Relaxed structures: Ni2Cu5

Films of Ni2Cu5 with (100) faces were cut to different thicknesses. Each has the bulk's composition, and bare surfaces. Indices refer to the conventional cell of the ordered crystal (C2/m). On the cubic axes of the simpler crystal in which Ni and Cu aren't told apart, (100) is of the type {221}. The in-plane lattice was held at the bulk's, and all atoms relaxed.

Ni2Cu5 (C2/m), relaxed in PBEsol:
{"group": "C2/m", "cell": {"a": 8.273, "b": 2.496, "c": 7.481, "beta": 95.68}, "sites": [["Cu", "2c", 0, 0, 0.5], ["Cu", "4i", 0.1417, 0, 0.0699], ["Cu", "4i", 0.2154, 0.5, 0.3548], ["Ni", "4i", 0.071, 0.5, 0.785]]}

The (100) surface of Ni2Cu5 (C2/m), 4.1 Å film, relaxed in PBEsol:
7
Lattice="2.4965 0 0 0 7.4806 0 0 0 16.546" pbc="T T F"
Cu 0 4.617 6.589
Cu 1.248 6.704 7.093
Ni 0 1.24 7.737
Cu 1.248 3.331 8.273
Ni 0 5.422 8.809
Cu 1.248 7.439 9.453
Cu 0 2.045 9.957

The (100) surface of Ni2Cu5 (C2/m), 8.2 Å film, relaxed in PBEsol:
14
Lattice="2.4965 0 0 0 7.4806 0 0 0 20.6623" pbc="T T F"
Cu 0 4.634 6.595
Cu 1.248 6.703 7.121
Ni 0 1.241 7.723
Cu 1.248 3.293 8.231
Ni 0 5.393 8.855
Cu 1.248 0.005 9.452
Cu 0 2.079 10.05
Cu 1.248 4.173 10.612
Cu 0 6.247 11.21
Ni 1.248 0.859 11.807
Cu 0 2.96 12.431
Ni 1.248 5.012 12.94
Cu 0 7.03 13.541
Cu 1.248 1.619 14.068

The (100) surface of Ni2Cu5 (C2/m), 12.3 Å film, relaxed in PBEsol:
21
Lattice="2.4965 0 0 0 7.4806 0 0 0 24.7787" pbc="T T F"
Cu 0 4.641 6.597
Cu 1.248 6.707 7.121
Ni 0 1.243 7.725
Cu 1.248 3.297 8.229
Ni 0 5.397 8.861
Cu 1.248 0.003 9.452
Cu 0 2.076 10.045
Cu 1.248 4.179 10.61
Cu 0 6.254 11.223
Ni 1.248 0.85 11.811
Cu 0 2.922 12.389
Ni 1.248 4.993 12.967
Cu 0 7.07 13.556
Cu 1.248 1.665 14.168
Cu 0 3.768 14.734
Cu 1.248 5.84 15.326
Ni 0 0.446 15.917
Cu 1.248 2.547 16.55
Ni 0 4.6 17.054
Cu 1.248 6.617 17.657
Cu 0 1.203 18.182
